Crystal record: Zr3In (Pmmm)

Zr3In was modelled from Zr3Zn (Pmmm) by replacing Zn by In.

How was it computed?
We optimised the atoms and lattice with plane-wave PBEsol in our DFT code, keeping the symmetry. For comparison we relaxed it with the hybrid HSE06 (our DFT code).

Computing times, on virtual CPUs of a shared AMD EPYC server
Method | k-points | One run
PBEsol (our DFT code) | 11×9×5 | 18 s on 1 CPU
r2SCAN (our DFT code) | 11×9×5 | 33 s on 1 CPU
r2SCAN-L (VASP) | 11×9×5 | not given
HSE06 (our DFT code) | 9×7×4 | 53 s on 2 CPUs
HISS (our DFT code) | 9×7×4 | 1.8 min on 2 CPUs
One run is the wall time to compute the 4-atom cell from scratch, at fixed geometry with those k-points, plus any analysis of its bands, orbitals and charges, which differs between methods.

The plasma energy is the unscreened one, from the bands' slopes on the Fermi surface, which was sampled on a fine grid of its own, and not on the k-mesh. It is not the plasmon's energy, which is shifted by transitions between bands. Among metals that have been measured, Drude fits to optical data mostly come within 10% of such values for simple and noble metals. They are up to about 40% lower for transition metals and their compounds, and lower still for strongly correlated ones. The mean over directions is a root mean square. The resistivity is only the part that phonons cause in a perfect, ordered crystal, by the Boltzmann equation with harmonic phonons and no thermal expansion. In tests, half of 74 compounds measured 1.1 to 2 times r2SCAN's value, or 1.2 to 2.1 times PBEsol's, in part from their defects. A quarter measured more, carbides often several times as much, and a few about a third less than was computed. With a mean free path under about 3 nm a real metal's resistivity begins to saturate. That is left out, and may be why PBEsol puts titanium's and vanadium's about 25% high. The mean over directions is the inverse of the mean conductivity, and is near a polycrystal's value. HSE06 tends to make a metal's bands too wide and its moments too large, so a GGA is often nearer to measurement.

Where are the atoms?
data_Zr3In
_symmetry_space_group_name_H-M 'Pmmm'
_symmetry_Int_Tables_number 47
_cell_length_a 3.238
_cell_length_b 4.066
_cell_length_c 6.607
_cell_angle_alpha 90
_cell_angle_beta 90
_cell_angle_gamma 90
loop_
_atom_site_label
_atom_site_fract_x
_atom_site_fract_y
_atom_site_fract_z
In1 0 0 0.5
Zr1 0 0 0
Zr2 0.5 0.5 0.2528

What does the calculation predict?
Method | Formation energy (eV/atom) | Volume per atom (Å³) | Resistivity from phonons at 300 K (mean over directions), in μΩ cm | Drude plasma energy (mean over directions), in eV
PBEsol | −0.219 | 21.74 | 51.0 | 4.21
HSE06 | −0.202 | 22.60 | n/a | n/a

It has no band gap in PBEsol, and the states at the Fermi level are mainly Zr d. It has none in HSE06 or HISS either.

What is known of its stability?
At 0 K, PBEsol finds no imaginary vibration in a supercell of 128 atoms, though r2SCAN in our DFT code finds an imaginary vibration in a supercell of 128 atoms, which may only come from too few k-points.